Crystal record: Ti5C2N3 (P-6m2)

This crystal was modelled from Nb5C2N3 (P-6m2; itself made from NbN by substitution) by replacing Nb by Ti.

How was it computed?
The geometry is from r2SCAN (our DFT code, 500 eV cutoff) under symmetry constraints. Values from the hybrid HSE06 (our DFT code) and PBEsol (our DFT code) follow a separate relaxation.

Computing times, on virtual CPUs of a shared AMD EPYC server
Method | k-points | One run
r2SCAN (our DFT code) | 13×13×2 | 42 s on 1 CPU
PBEsol (our DFT code) | 13×13×2 | 23 s on 1 CPU
LAK (VASP) | 13×13×2 | not given
OFR2 (VASP) | 13×13×2 | not given
HSE06 (our DFT code) | 12×12×2 | 46 s on 4 CPUs
HISS (our DFT code) | 12×12×2 | 52 s on 4 CPUs
One run is the wall time to compute the 10-atom cell from scratch, at fixed geometry with those k-points, plus any analysis of its bands, orbitals and charges, which differs between methods.

The formation energy's elemental references include diamond-cubic C. HSE06 tends to make a metal's bands too wide and its moments too large, so a GGA is often nearer to measurement. The density of states is a broadened average over interpolated bands, and can be 20% or more from the value at the Fermi level itself.

Where are the atoms?
data_Ti5C2N3
_symmetry_space_group_name_H-M 'P-6m2'
_symmetry_Int_Tables_number 187
_cell_length_a 2.946
_cell_length_b 2.946
_cell_length_c 13.46
_cell_angle_alpha 90
_cell_angle_beta 90
_cell_angle_gamma 120
loop_
_atom_site_label
_atom_site_fract_x
_atom_site_fract_y
_atom_site_fract_z
C1 0.6667 0.3333 0.2009
N1 0.6667 0.3333 0
N2 0.6667 0.3333 0.4028
Ti1 0 0 0.1003
Ti2 0 0 0.2992
Ti3 0 0 0.5

What does the calculation predict?
Property | Method and value
Formation energy (eV/atom) | r2SCAN gives −1.070, HSE06 gives −0.979, PBEsol gives −1.019
Volume per atom (Å³) | r2SCAN gives 10.12, HSE06 gives 9.96, PBEsol gives 9.91
Bulk modulus (GPa) | PBEsol gives 255
Density of states at E_F (states/eV per atom) | r2SCAN gives 0.71, HSE06 gives 0.38, PBEsol gives 0.81

It has no band gap in r2SCAN, and the states at the Fermi level are mainly Ti d. It has none in HSE06 or HISS either.

What has been measured?
A sample of this composition has been made, with a cell that fits Fm-3m (Mathe et al., 2014).

What is known of its stability?
At 0 K, r2SCAN finds no imaginary vibration in a supercell of 500 atoms.